Crystal record: BeZnCd4S6 (Cm)

BeZnCd4S6 was built from MgCd2S3 (Cmc21) by replacing Mg by Be, then replacing 50% of the Be by Zn in an ordered pattern.

Method
r2SCAN: meta-GGA DFT (our DFT code), gave the structure
HSE06: hybrid DFT (VASP), at the r2SCAN geometry
PBEsol: plane-wave DFT (our DFT code), relaxed for itself

Computing times, on virtual CPUs of a shared AMD EPYC server
Method | k-points | One run
r2SCAN (our DFT code) | 4×4×4 | 74 s on 1 CPU
PBEsol (our DFT code) | 4×4×4 | 51 s on 1 CPU
rSCAN (Quantum ESPRESSO) | 4×4×4 | not given
HSE06 (VASP) | 2×2×2 | not given
DD-r2SCANH (VASP) | 2×2×2 | not given
One run is the wall time to compute the 12-atom cell from scratch, at fixed geometry with those k-points, plus any analysis of its bands, orbitals and charges, which differs between methods. One run of DD-r2SCANH (VASP) leaves out the run for its permittivity.

The formation energy's elemental references include the S8 molecule.

Structure
The crystal is monoclinic, Cm (No. 8), with a = 6.895 Å, b = 11.933 Å, c = 6.449 Å, β = 90.0°. Its sites are Zn 2a (0.152, 0, 0.000); Be 2a (0.839, 0, 0.504); S 2a (0.123, 0, 0.637), 2a (0.855, 0, 0.172), 4b (0.323, 0.1570, 0.108), 4b (0.188, 0.3540, 0.606); Cd 4b (0.330, 0.1632, 0.503), 4b (0.175, 0.3414, 0.999).

Properties
Property | r2SCAN | HSE06 | PBEsol
Band gap (eV) | 2.17 | 2.79 | 1.63
Formation energy (eV/atom) | −0.908 | n/a | −0.739
Volume per atom (Å³) | 22.11 | n/a | 21.56
Mean static permittivity | 8.9 | n/a | 9.4
Bulk modulus (GPa) | n/a | n/a | 69
Harmonic-mean electron mass (m_e) | 0.199 | n/a | 0.169

In r2SCAN the gap is direct; the valence edge is mainly S p; the conduction edge is mainly Cd s and S s.

Stability
At 0 K, r2SCAN finds no imaginary vibration at the zone centre. Its r2SCAN energy of mixing from BeCd2S3 and ZnCd2S3 in the Cmc21 structure is +3 meV/atom.